Relaxed structures: PbSn4S5

In PbSn4S5, every S atom was replaced by Se or Te. Each began in the structure of PbSn4S5, and the atoms and the lattice relaxed within its symmetry.

PbSn4S5 (I4/mmm), unstable to distortion according to a learned potential, relaxed in SCAN (VASP):
{"group": "I4/mmm", "cell": {"a": 4.126, "c": 29.189}, "sites": [["Pb", "2a", 0, 0, 0], ["S", "2b", 0, 0, 0.5], ["S", "4e", 0, 0, 0.1033], ["S", "4e", 0, 0, 0.3011], ["Sn", "4e", 0, 0, 0.1995], ["Sn", "4e", 0, 0, 0.3982]]}

PbSn4Te5 (I4/mmm), relaxed in SCAN (VASP):
{"group": "I4/mmm", "cell": {"a": 4.509, "c": 31.891}, "sites": [["Pb", "2a", 0, 0, 0], ["Sn", "4e", 0, 0, 0.2003], ["Sn", "4e", 0, 0, 0.3995], ["Te", "2b", 0, 0, 0.5], ["Te", "4e", 0, 0, 0.1017], ["Te", "4e", 0, 0, 0.3003]]}

PbSn4Se5 (I4/mmm), held on the lattice of PbSn4S5, relaxed in PBEsol (VASP):
{"group": "I4/mmm", "cell": {"a": 4.085, "c": 28.891}, "sites": [["Pb", "2a", 0, 0, 0], ["Se", "2b", 0, 0, 0.5], ["Se", "4e", 0, 0, 0.102], ["Se", "4e", 0, 0, 0.3005], ["Sn", "4e", 0, 0, 0.2007], ["Sn", "4e", 0, 0, 0.3998]]}

PbSn4Se5 (I4/mmm), held on the lattice of PbSn4S5, relaxed in SCAN (VASP):
{"group": "I4/mmm", "cell": {"a": 4.126, "c": 29.182}, "sites": [["Pb", "2a", 0, 0, 0], ["Se", "2b", 0, 0, 0.5], ["Se", "4e", 0, 0, 0.102], ["Se", "4e", 0, 0, 0.3007], ["Sn", "4e", 0, 0, 0.2005], ["Sn", "4e", 0, 0, 0.3997]]}

PbSn4Se5 (I4/mmm), held on the lattice of PbSn4S5, relaxed in PBE (CP2K):
{"group": "I4/mmm", "cell": {"a": 4.174, "c": 29.522}, "sites": [["Pb", "2a", 0, 0, 0], ["Se", "2b", 0, 0, 0.5], ["Se", "4e", 0, 0, 0.1017], ["Se", "4e", 0, 0, 0.3003], ["Sn", "4e", 0, 0, 0.2006], ["Sn", "4e", 0, 0, 0.3996]]}
